Relaxed structures: AgGa6Sn

One point defect at a time was put into AgGa6Sn: Ga vacancy (next to 2 Ag, 8 Ga and 2 Sn); Ga-on-Ag antisite; Sn vacancy. The perfect cell has 32 atoms. Its lattice was held, and the atoms relaxed.

AgGa6Sn (P4/mmm), relaxed in r2SCAN+rVV10:
{"group": "P4/mmm", "cell": {"a": 4.323, "c": 8.013}, "sites": [["Ag", "1a", 0, 0, 0], ["Ga", "1c", 0.5, 0.5, 0], ["Ga", "1d", 0.5, 0.5, 0.5], ["Ga", "4i", 0, 0.5, 0.2328], ["Sn", "1b", 0, 0, 0.5]]}

A neutral Ga vacancy (next to 2 Ag, 8 Ga and 2 Sn) in AgGa6Sn (P4/mmm), 32-atom cell, relaxed in r2SCAN:
{"group": "Imm2", "cell": {"a": 8.684, "b": 8.684, "c": 16.169}, "sites": [["Ag", "4d", 0, 0.2299, 0.5008], ["Ag", "4d", 0, 0.2411, 0.9977], ["Ga", "2a", 0, 0, 0.1189], ["Ga", "2a", 0, 0, 0.3767], ["Ga", "2a", 0, 0, 0.6141], ["Ga", "2a", 0, 0, 0.882], ["Ga", "2b", 0, 0.5, 0.0973], ["Ga", "2b", 0, 0.5, 0.4036], ["Ga", "2b", 0, 0.5, 0.6027], ["Ga", "4c", 0.1871, 0, 0.7473], ["Ga", "4c", 0.2031, 0, 0.2485], ["Ga", "4c", 0.2404, 0, 0.0004], ["Ga", "4c", 0.246, 0.5, 0.9938], ["Ga", "8e", 0.2447, 0.2523, 0.6221], ["Ga", "8e", 0.2492, 0.2464, 0.3824], ["Sn", "4d", 0, 0.3152, 0.2511], ["Sn", "4d", 0, 0.3193, 0.7618]]}

A neutral Ga vacancy (next to 2 Ag, 8 Ga and 2 Sn) in AgGa6Sn (P4/mmm), 32-atom cell, relaxed in PBEsol:
{"group": "Imm2", "cell": {"a": 8.638, "b": 8.638, "c": 16.05}, "sites": [["Ag", "4d", 0, 0.2333, 0.5003], ["Ag", "4d", 0, 0.2458, 0.9983], ["Ga", "2a", 0, 0, 0.1207], ["Ga", "2a", 0, 0, 0.3778], ["Ga", "2a", 0, 0, 0.6157], ["Ga", "2a", 0, 0, 0.8811], ["Ga", "2b", 0, 0.5, 0.1035], ["Ga", "2b", 0, 0.5, 0.4008], ["Ga", "2b", 0, 0.5, 0.6032], ["Ga", "4c", 0.2034, 0, 0.7478], ["Ga", "4c", 0.2148, 0, 0.2496], ["Ga", "4c", 0.2377, 0, 0.0007], ["Ga", "4c", 0.2431, 0.5, 0.9932], ["Ga", "8e", 0.2458, 0.2499, 0.6193], ["Ga", "8e", 0.2491, 0.2512, 0.8837], ["Sn", "4d", 0, 0.2986, 0.2517], ["Sn", "4d", 0, 0.3046, 0.759]]}

A neutral Ga vacancy (next to 2 Ag, 8 Ga and 2 Sn) in AgGa6Sn (P4/mmm), 32-atom cell, relaxed in r2SCAN+rVV10:
{"group": "Imm2", "cell": {"a": 8.646, "b": 8.646, "c": 16.026}, "sites": [["Ag", "4d", 0, 0.2302, 0.5008], ["Ag", "4d", 0, 0.2428, 0.9974], ["Ga", "2a", 0, 0, 0.1182], ["Ga", "2a", 0, 0, 0.377], ["Ga", "2a", 0, 0, 0.6142], ["Ga", "2a", 0, 0, 0.8824], ["Ga", "2b", 0, 0.5, 0.0979], ["Ga", "2b", 0, 0.5, 0.4031], ["Ga", "2b", 0, 0.5, 0.6033], ["Ga", "4c", 0.1878, 0, 0.7476], ["Ga", "4c", 0.203, 0, 0.2478], ["Ga", "4c", 0.2405, 0, 0.0008], ["Ga", "4c", 0.2448, 0.5, 0.993], ["Ga", "8e", 0.244, 0.2515, 0.622], ["Ga", "8e", 0.2488, 0.2472, 0.3824], ["Sn", "4d", 0, 0.3136, 0.2509], ["Sn", "4d", 0, 0.3193, 0.7629]]}

A neutral Ga-on-Ag antisite in AgGa6Sn (P4/mmm), 32-atom cell, relaxed in r2SCAN:
{"group": "I4/mmm", "cell": {"a": 8.684, "c": 16.169}, "sites": [["Ag", "2b", 0, 0, 0.5], ["Ag", "4c", 0, 0.5, 0], ["Ga", "2a", 0, 0, 0], ["Ga", "8f", 0.25, 0.25, 0.25], ["Ga", "8h", 0.2467, 0.2467, 0.5], ["Ga", "16n", 0, 0.2485, 0.3823], ["Ga", "16n", 0, 0.2522, 0.1149], ["Sn", "4d", 0, 0.5, 0.25], ["Sn", "4e", 0, 0, 0.2459]]}

A neutral Ga-on-Ag antisite in AgGa6Sn (P4/mmm), 32-atom cell, relaxed in PBEsol:
{"group": "I4/mmm", "cell": {"a": 8.638, "c": 16.05}, "sites": [["Ag", "2b", 0, 0, 0.5], ["Ag", "4c", 0, 0.5, 0], ["Ga", "2a", 0, 0, 0], ["Ga", "8f", 0.25, 0.25, 0.25], ["Ga", "8h", 0.2476, 0.2476, 0.5], ["Ga", "16n", 0, 0.2483, 0.3831], ["Ga", "16n", 0, 0.2535, 0.1152], ["Sn", "4d", 0, 0.5, 0.25], ["Sn", "4e", 0, 0, 0.2458]]}

A neutral Ga-on-Ag antisite in AgGa6Sn (P4/mmm), 32-atom cell, relaxed in r2SCAN+rVV10:
{"group": "I4/mmm", "cell": {"a": 8.646, "c": 16.026}, "sites": [["Ag", "2b", 0, 0, 0.5], ["Ag", "4c", 0, 0.5, 0], ["Ga", "2a", 0, 0, 0], ["Ga", "8f", 0.25, 0.25, 0.25], ["Ga", "8h", 0.247, 0.247, 0.5], ["Ga", "16n", 0, 0.2485, 0.3824], ["Ga", "16n", 0, 0.2522, 0.115], ["Sn", "4d", 0, 0.5, 0.25], ["Sn", "4e", 0, 0, 0.246]]}

A neutral Sn vacancy in AgGa6Sn (P4/mmm), 32-atom cell, relaxed in r2SCAN:
{"group": "I4/mmm", "cell": {"a": 8.684, "c": 16.169}, "sites": [["Ag", "4d", 0, 0.5, 0.25], ["Ag", "4e", 0, 0, 0.2525], ["Ga", "8f", 0.25, 0.25, 0.25], ["Ga", "8h", 0.1681, 0.1681, 0.5], ["Ga", "16n", 0, 0.2472, 0.1282], ["Ga", "16n", 0, 0.2506, 0.3631], ["Sn", "2a", 0, 0, 0], ["Sn", "4c", 0, 0.5, 0]]}

A neutral Sn vacancy in AgGa6Sn (P4/mmm), 32-atom cell, relaxed in PBEsol:
{"group": "I4/mmm", "cell": {"a": 8.638, "c": 16.05}, "sites": [["Ag", "4d", 0, 0.5, 0.25], ["Ag", "4e", 0, 0, 0.248], ["Ga", "8f", 0.25, 0.25, 0.25], ["Ga", "8h", 0.2166, 0.2166, 0.5], ["Ga", "16n", 0, 0.2427, 0.3668], ["Ga", "16n", 0, 0.2509, 0.1316], ["Sn", "2a", 0, 0, 0], ["Sn", "4c", 0, 0.5, 0]]}

A neutral Sn vacancy in AgGa6Sn (P4/mmm), 32-atom cell, relaxed in r2SCAN+rVV10:
{"group": "I4/mmm", "cell": {"a": 8.646, "c": 16.026}, "sites": [["Ag", "4d", 0, 0.5, 0.25], ["Ag", "4e", 0, 0, 0.2519], ["Ga", "8f", 0.25, 0.25, 0.25], ["Ga", "8h", 0.1701, 0.1701, 0.5], ["Ga", "16n", 0, 0.2473, 0.128], ["Ga", "16n", 0, 0.25, 0.3631], ["Sn", "2a", 0, 0, 0], ["Sn", "4c", 0, 0.5, 0]]}
